Relaxed structures: Rb2CdGe

In Rb2CdGe, one Ge atom in 8 was replaced by Si, Sb or Bi. All runs used one cell of 32 atoms, in which the atoms and the lattice relaxed.

Si substituting for Ge in Rb2CdGe (Cmcm), 1 in 8, relaxed in r2SCAN:
{"group": "Amm2", "cell": {"a": 11.008, "b": 12.98, "c": 16.696}, "sites": [["Cd", "4d", 0, 0.1249, 0.875], ["Cd", "4d", 0, 0.1251, 0.375], ["Cd", "4e", 0.5, 0.1245, 0.1243], ["Cd", "4e", 0.5, 0.125, 0.6248], ["Ge", "2a", 0, 0, 0.2532], ["Ge", "2a", 0, 0, 0.7531], ["Ge", "2b", 0.5, 0, 0.5029], ["Ge", "4d", 0, 0.2499, 0.9969], ["Ge", "4e", 0.5, 0.2495, 0.2463], ["Rb", "4c", 0.1691, 0, 0.5553], ["Rb", "4c", 0.1692, 0, 0.0555], ["Rb", "4c", 0.3311, 0, 0.3053], ["Rb", "4c", 0.3313, 0, 0.8056], ["Rb", "8f", 0.169, 0.2499, 0.6946], ["Rb", "8f", 0.3312, 0.2496, 0.9446], ["Si", "2b", 0.5, 0, 0.0059]]}

Si substituting for Ge in Rb2CdGe (Cmcm), 1 in 8, relaxed in PBEsol:
{"group": "Amm2", "cell": {"a": 10.868, "b": 12.8, "c": 16.538}, "sites": [["Cd", "4d", 0, 0.1249, 0.875], ["Cd", "4d", 0, 0.1251, 0.375], ["Cd", "4e", 0.5, 0.1245, 0.1242], ["Cd", "4e", 0.5, 0.125, 0.6247], ["Ge", "2a", 0, 0, 0.2515], ["Ge", "2a", 0, 0, 0.7514], ["Ge", "2b", 0.5, 0, 0.5011], ["Ge", "4d", 0, 0.2499, 0.9986], ["Ge", "4e", 0.5, 0.2495, 0.2479], ["Rb", "4c", 0.1704, 0, 0.5548], ["Rb", "4c", 0.1706, 0, 0.055], ["Rb", "4c", 0.3298, 0, 0.3049], ["Rb", "4c", 0.3302, 0, 0.8053], ["Rb", "8f", 0.1702, 0.2499, 0.6951], ["Rb", "8f", 0.33, 0.2494, 0.9451], ["Si", "2b", 0.5, 0, 0.0043]]}

Si substituting for Ge in Rb2CdGe (Cmcm), 1 in 8, relaxed in HSE06:
{"group": "Amm2", "cell": {"a": 11.116, "b": 13.175, "c": 16.72}, "sites": [["Cd", "4d", 0, 0.1249, 0.8751], ["Cd", "4d", 0, 0.1251, 0.375], ["Cd", "4e", 0.5, 0.1243, 0.124], ["Cd", "4e", 0.5, 0.1251, 0.6248], ["Ge", "2a", 0, 0, 0.2534], ["Ge", "2a", 0, 0, 0.7534], ["Ge", "2b", 0.5, 0, 0.5031], ["Ge", "4d", 0, 0.2499, 0.9968], ["Ge", "4e", 0.5, 0.2492, 0.2459], ["Rb", "4c", 0.1702, 0, 0.5553], ["Rb", "4c", 0.1706, 0, 0.0554], ["Rb", "4c", 0.3301, 0, 0.3052], ["Rb", "4c", 0.3305, 0, 0.8058], ["Rb", "8f", 0.17, 0.2499, 0.6948], ["Rb", "8f", 0.3302, 0.2494, 0.9447], ["Si", "2b", 0.5, 0, 0.0058]]}

Sb substituting for Ge in Rb2CdGe (Cmcm), 1 in 8, relaxed in r2SCAN:
{"group": "Amm2", "cell": {"a": 11.043, "b": 12.79, "c": 17.074}, "sites": [["Cd", "4d", 0, 0.1248, 0.8751], ["Cd", "4d", 0, 0.126, 0.3757], ["Cd", "4e", 0.5, 0.1244, 0.6232], ["Cd", "4e", 0.5, 0.1264, 0.1307], ["Ge", "2a", 0, 0, 0.2551], ["Ge", "2a", 0, 0, 0.7537], ["Ge", "2b", 0.5, 0, 0.5015], ["Ge", "4d", 0, 0.2487, 0.997], ["Ge", "4e", 0.5, 0.2479, 0.7473], ["Rb", "4c", 0.1682, 0, 0.0562], ["Rb", "4c", 0.1689, 0, 0.5558], ["Rb", "4c", 0.3283, 0, 0.8004], ["Rb", "4c", 0.3304, 0, 0.3081], ["Rb", "8f", 0.1677, 0.2499, 0.6951], ["Rb", "8f", 0.3291, 0.2466, 0.4436], ["Sb", "2b", 0.5, 0, 0.9958]]}

Sb substituting for Ge in Rb2CdGe (Cmcm), 1 in 8, relaxed in PBEsol:
{"group": "Amm2", "cell": {"a": 10.91, "b": 12.639, "c": 16.875}, "sites": [["Cd", "4d", 0, 0.1246, 0.8748], ["Cd", "4d", 0, 0.1258, 0.3755], ["Cd", "4e", 0.5, 0.1243, 0.6235], ["Cd", "4e", 0.5, 0.1274, 0.1305], ["Ge", "2a", 0, 0, 0.2532], ["Ge", "2a", 0, 0, 0.7517], ["Ge", "2b", 0.5, 0, 0.5002], ["Ge", "4d", 0, 0.2486, 0.9982], ["Ge", "4e", 0.5, 0.2476, 0.7493], ["Rb", "4c", 0.1689, 0, 0.0554], ["Rb", "4c", 0.1701, 0, 0.5554], ["Rb", "4c", 0.3271, 0, 0.8008], ["Rb", "4c", 0.3292, 0, 0.307], ["Rb", "8f", 0.169, 0.25, 0.6952], ["Rb", "8f", 0.3281, 0.2466, 0.4445], ["Sb", "2b", 0.5, 0, 0.9953]]}

Sb substituting for Ge in Rb2CdGe (Cmcm), 1 in 8, relaxed in HSE06:
{"group": "Amm2", "cell": {"a": 11.132, "b": 12.986, "c": 17.042}, "sites": [["Cd", "4d", 0, 0.1243, 0.875], ["Cd", "4d", 0, 0.1255, 0.3757], ["Cd", "4e", 0.5, 0.1242, 0.6232], ["Cd", "4e", 0.5, 0.1275, 0.1307], ["Ge", "2a", 0, 0, 0.2546], ["Ge", "2a", 0, 0, 0.7532], ["Ge", "2b", 0.5, 0, 0.5014], ["Ge", "4d", 0, 0.2487, 0.9968], ["Ge", "4e", 0.5, 0.2472, 0.7477], ["Rb", "4c", 0.1683, 0, 0.0559], ["Rb", "4c", 0.1694, 0, 0.5557], ["Rb", "4c", 0.3273, 0, 0.8007], ["Rb", "4c", 0.3297, 0, 0.308], ["Rb", "8f", 0.1683, 0.2499, 0.6951], ["Rb", "8f", 0.3285, 0.2468, 0.4436], ["Sb", "2b", 0.5, 0, 0.9972]]}

Bi substituting for Ge in Rb2CdGe (Cmcm), 1 in 8, relaxed in r2SCAN:
{"group": "Amm2", "cell": {"a": 11.067, "b": 12.833, "c": 17.089}, "sites": [["Bi", "2b", 0.5, 0, 0.9945], ["Cd", "4d", 0, 0.1247, 0.8745], ["Cd", "4d", 0, 0.1257, 0.3754], ["Cd", "4e", 0.5, 0.1244, 0.6239], ["Cd", "4e", 0.5, 0.1282, 0.1328], ["Ge", "2a", 0, 0, 0.2548], ["Ge", "2a", 0, 0, 0.7532], ["Ge", "2b", 0.5, 0, 0.5025], ["Ge", "4d", 0, 0.2488, 0.9962], ["Ge", "4e", 0.5, 0.2461, 0.749], ["Rb", "4c", 0.1667, 0, 0.0563], ["Rb", "4c", 0.1685, 0, 0.5557], ["Rb", "4c", 0.3269, 0, 0.7994], ["Rb", "4c", 0.3302, 0, 0.3074], ["Rb", "8f", 0.168, 0.2499, 0.6944], ["Rb", "8f", 0.3285, 0.2448, 0.4441]]}

Bi substituting for Ge in Rb2CdGe (Cmcm), 1 in 8, relaxed in PBEsol:
{"group": "Amm2", "cell": {"a": 10.926, "b": 12.676, "c": 16.889}, "sites": [["Bi", "2b", 0.5, 0, 0.9936], ["Cd", "4d", 0, 0.1245, 0.8744], ["Cd", "4d", 0, 0.1258, 0.3753], ["Cd", "4e", 0.5, 0.1243, 0.624], ["Cd", "4e", 0.5, 0.1286, 0.1326], ["Ge", "2a", 0, 0, 0.2533], ["Ge", "2a", 0, 0, 0.7514], ["Ge", "2b", 0.5, 0, 0.5009], ["Ge", "4d", 0, 0.2485, 0.9976], ["Ge", "4e", 0.5, 0.2457, 0.7507], ["Rb", "4c", 0.1674, 0, 0.0563], ["Rb", "4c", 0.1697, 0, 0.5551], ["Rb", "4c", 0.3257, 0, 0.7992], ["Rb", "4c", 0.3289, 0, 0.3065], ["Rb", "8f", 0.1692, 0.2498, 0.6945], ["Rb", "8f", 0.3273, 0.2451, 0.4449]]}

Bi substituting for Ge in Rb2CdGe (Cmcm), 1 in 8, relaxed in HSE06:
{"group": "Amm2", "cell": {"a": 11.159, "b": 13.015, "c": 17.077}, "sites": [["Bi", "2b", 0.5, 0, 0.9949], ["Cd", "4d", 0, 0.1244, 0.8746], ["Cd", "4d", 0, 0.1254, 0.3755], ["Cd", "4e", 0.5, 0.1241, 0.6237], ["Cd", "4e", 0.5, 0.1275, 0.133], ["Ge", "2a", 0, 0, 0.2546], ["Ge", "2a", 0, 0, 0.753], ["Ge", "2b", 0.5, 0, 0.5021], ["Ge", "4d", 0, 0.2487, 0.9962], ["Ge", "4e", 0.5, 0.2455, 0.7488], ["Rb", "4c", 0.1669, 0, 0.0556], ["Rb", "4c", 0.169, 0, 0.5556], ["Rb", "4c", 0.3256, 0, 0.7992], ["Rb", "4c", 0.3294, 0, 0.308], ["Rb", "8f", 0.1684, 0.2498, 0.1949], ["Rb", "8f", 0.3278, 0.2452, 0.4438]]}
